Relaxed structures: Cd2ZnS2Te

Films of Cd2ZnS2Te with (010) faces were cut to different thicknesses. Each has the bulk's composition, and bare surfaces. Indices refer to the conventional cell of the ordered crystal (Imm2). The in-plane lattice was held at the bulk's, and all atoms relaxed.

Cd2ZnS2Te (Imm2), relaxed in HSE06:
{"group": "Imm2", "cell": {"a": 4.186, "b": 4.249, "c": 17.9}, "sites": [["Cd", "2a", 0, 0, 0.3236], ["Cd", "2a", 0, 0, 0.6615], ["S", "2b", 0, 0.5, 0.2435], ["S", "2b", 0, 0.5, 0.5816], ["Te", "2b", 0, 0.5, 0.9266], ["Zn", "2a", 0, 0, 0.0131]]}

The (010) surface of Cd2ZnS2Te (Imm2), 4.2 Å film, relaxed in HSE06:
12
Lattice="17.8996 0 0 0 4.1861 0 0 0 15.1018" pbc="T T F"
Te 2.147 0 4.716
Zn 17.718 0 5.82
Cd 2.946 2.093 6.298
S 16.83 2.093 6.342
Cd 14.398 2.093 6.632
S 13.086 0 6.67
S 4.136 2.093 8.431
Cd 5.448 0 8.47
S 7.88 0 8.76
Cd 11.896 0 8.804
Zn 8.768 2.093 9.282
Te 11.097 2.093 10.385

The (010) surface of Cd2ZnS2Te (Imm2), 4.2 Å film, relaxed in PBEsol:
12
Lattice="17.7024 0 0 0 4.1344 0 0 0 15.1018" pbc="T T F"
Te 2.046 0 4.894
Zn 17.536 0 6.171
S 12.952 0 6.541
Cd 2.881 2.067 6.463
Cd 14.269 2.067 6.717
S 16.701 2.067 6.798
S 7.85 0 8.303
Cd 5.418 0 8.384
Cd 11.732 0 8.639
S 4.1 2.067 8.561
Zn 8.684 2.067 8.93
Te 10.897 2.067 10.208

The (010) surface of Cd2ZnS2Te (Imm2), 4.2 Å film, relaxed in r2SCAN:
12
Lattice="17.8477 0 0 0 4.1714 0 0 0 15.1018" pbc="T T F"
Te 2.056 0 4.882
Zn 17.679 0 6.159
S 13.07 0 6.549
Cd 2.893 2.086 6.454
Cd 14.39 2.086 6.706
S 16.841 2.086 6.77
S 7.917 0 8.332
Cd 5.466 0 8.396
Cd 11.817 0 8.647
S 4.146 2.086 8.553
Zn 8.756 2.086 8.943
Te 10.98 2.086 10.22

The (010) surface of Cd2ZnS2Te (Imm2), 6.3 Å film, relaxed in HSE06:
18
Lattice="17.8996 0 0 0 4.1861 0 0 0 17.2036" pbc="T T F"
Te 1.279 0 6.207
S 7.511 0 6.418
S 13.64 0 6.43
Zn 8.48 2.093 6.833
Cd 2.867 2.093 6.896
Cd 14.86 2.093 6.884
Zn 0.077 0 8.602
Cd 6.198 0 8.602
Cd 12.305 0 8.602
S 4.698 2.093 8.602
Te 10.417 2.093 8.602
S 16.705 2.093 8.602
Cd 2.867 2.093 10.307
Cd 14.86 2.093 10.32
Zn 8.48 2.093 10.371
S 7.511 0 10.786
S 13.64 0 10.774
Te 1.279 0 10.997

The (010) surface of Cd2ZnS2Te (Imm2), 6.3 Å film, relaxed in PBEsol:
18
Lattice="17.7024 0 0 0 4.1344 0 0 0 17.2036" pbc="T T F"
Te 1.246 0 6.222
S 7.424 0 6.414
S 13.473 0 6.42
Zn 8.376 2.067 6.879
Cd 14.683 2.067 6.935
Cd 2.825 2.067 6.952
Zn 0.096 0 8.602
Cd 6.166 0 8.602
Cd 12.197 0 8.602
S 4.674 2.067 8.602
Te 10.316 2.067 8.602
S 16.543 2.067 8.602
Cd 2.825 2.067 10.251
Zn 8.376 2.067 10.325
Cd 14.683 2.067 10.268
S 7.424 0 10.789
S 13.473 0 10.784
Te 1.246 0 10.981

The (010) surface of Cd2ZnS2Te (Imm2), 6.3 Å film, relaxed in r2SCAN:
18
Lattice="17.8477 0 0 0 4.1714 0 0 0 17.2036" pbc="T T F"
Te 1.258 0 6.21
S 7.494 0 6.408
S 13.595 0 6.418
Cd 2.849 2.086 6.92
Zn 8.443 2.086 6.853
Cd 14.818 2.086 6.901
Zn 0.086 0 8.602
Cd 6.204 0 8.602
Cd 12.282 0 8.602
S 4.699 2.086 8.602
Te 10.382 2.086 8.602
S 16.676 2.086 8.602
Cd 2.849 2.086 10.283
Cd 14.818 2.086 10.303
Zn 8.443 2.086 10.35
S 7.494 0 10.796
S 13.595 0 10.786
Te 1.258 0 10.994

The (010) surface of Cd2ZnS2Te (Imm2), 8.4 Å film, relaxed in HSE06:
24
Lattice="17.8996 0 0 0 4.1861 0 0 0 19.3054" pbc="T T F"
Te 1.415 0 6.241
S 13.718 0 6.22
S 7.354 0 6.438
Zn 8.315 2.093 6.859
Cd 14.854 2.093 6.881
Cd 2.849 2.093 7.252
Cd 12.162 0 8.174
Zn 17.896 0 8.446
Te 10.336 2.093 8.514
Cd 6.123 0 8.641
S 16.657 2.093 8.609
S 4.669 2.093 8.929
S 13.619 0 10.376
S 7.707 0 10.697
Cd 15.073 2.093 10.664
Te 1.386 0 10.791
Zn 8.946 2.093 10.859
Cd 3.212 2.093 11.131
Cd 11.799 0 12.053
Cd 5.904 0 12.424
Zn 17.265 0 12.446
S 16.304 2.093 12.868
S 4.768 2.093 13.085
Te 10.365 2.093 13.064

The (010) surface of Cd2ZnS2Te (Imm2), 8.4 Å film, relaxed in PBEsol:
24
Lattice="17.7024 0 0 0 4.1344 0 0 0 19.3054" pbc="T T F"
S 13.548 0 6.223
Te 1.407 0 6.256
S 7.26 0 6.451
Zn 8.203 2.067 6.924
Cd 14.661 2.067 6.95
Cd 2.811 2.067 7.321
Cd 12.032 0 8.184
Zn 0.011 0 8.441
Te 10.216 2.067 8.548
S 16.495 2.067 8.612
Cd 6.082 0 8.658
S 4.637 2.067 8.961
S 13.488 0 10.344
Cd 14.933 2.067 10.647
S 7.644 0 10.694
Te 1.365 0 10.757
Zn 8.862 2.067 10.865
Cd 3.181 2.067 11.121
Cd 11.663 0 11.985
Cd 5.81 0 12.356
Zn 17.054 0 12.382
S 16.112 2.067 12.855
Te 10.258 2.067 13.049
S 4.696 2.067 13.083

The (010) surface of Cd2ZnS2Te (Imm2), 8.4 Å film, relaxed in r2SCAN:
24
Lattice="17.8477 0 0 0 4.1714 0 0 0 19.3054" pbc="T T F"
Te 1.403 0 6.243
S 13.676 0 6.202
S 7.334 0 6.433
Zn 8.274 2.086 6.886
Cd 14.804 2.086 6.904
Cd 2.829 2.086 7.288
Cd 12.13 0 8.163
Zn 0.003 0 8.443
Te 10.297 2.086 8.522
Cd 6.122 0 8.645
S 16.626 2.086 8.609
S 4.666 2.086 8.948
S 13.589 0 10.357
S 7.702 0 10.696
Cd 15.045 2.086 10.66
Te 1.373 0 10.784
Zn 8.927 2.086 10.862
Cd 3.206 2.086 11.142
Cd 11.753 0 12.018
Cd 5.88 0 12.401
Zn 17.198 0 12.419
S 16.258 2.086 12.873
S 4.752 2.086 13.103
Te 10.327 2.086 13.062
